Computed properties of KBe2BO3Cl2 (R32)

This crystal was modelled from KBe2BO3F2 (R32) by replacing F by Cl.

How was it computed?
VASP relaxed the cell in PBE, with PBE PAW potentials (Be, B, O, Cl, K_sv), a 520 eV cutoff, Gaussian smearing of 0.02 eV. That geometry also served for the hybrid HSE06@PBE (GPAW). A copy was also relaxed with the machine-learned potential SevenNet-l3i5.

Computing times, on virtual CPUs of a shared server
Method | k-points | One run
PBE (VASP) | 6×6×6 | not given
HSE06@PBE (GPAW) | 3×3×3 | 6.3 min on 2 CPUs
SevenNet-l3i5 | n/a | 1.1 s on 1 CPU
One run is the wall time to compute the 9-atom cell from scratch, at fixed geometry with those k-points, plus any analysis of its bands, orbitals and charges, which differs between methods.

The cell's proportions changed by 33% as it relaxed. In PBE, the valence edge lies off the points of symmetry and was only roughly located, which at times puts the hole mass 10% or more off.

What does the calculation predict?
Property | Method and value
Band gap (eV) | PBE gives 5.67, HSE06@PBE gives 7.04
Formation energy (eV/atom) | PBE gives −2.357, SevenNet-l3i5 gives −2.379
Volume per atom (Å³) | PBE gives 16.83, SevenNet-l3i5 gives 16.88
Bulk modulus (GPa) | SevenNet-l3i5 gives 48
Harmonic-mean electron mass (m_e) | PBE gives 0.500
Harmonic-mean hole mass (m_e) | PBE gives 2.14

In PBE the gap is nearly direct; the valence edge is mainly Cl p.

What is known of its stability?
At 0 K, SevenNet-l3i5 finds no imaginary vibration in a supercell of 36 atoms.

Where are the atoms?
Trigonal, R32 (No. 155, hexagonal axes), with a = 4.485 Å, c = 26.091 Å
Be 6c (0, 0, 0.1858)
B 3b (0, 0, 1/2)
O 9e (0, 0.6916, 1/2)
Cl 6c (0, 0, 0.2664)
K 3a (0, 0, 0)

K has 6 Cl at 3.12 Å; Be has 1 Cl at 2.10 and 3 O at 1.63 Å; B has 3 O at 1.38 Å.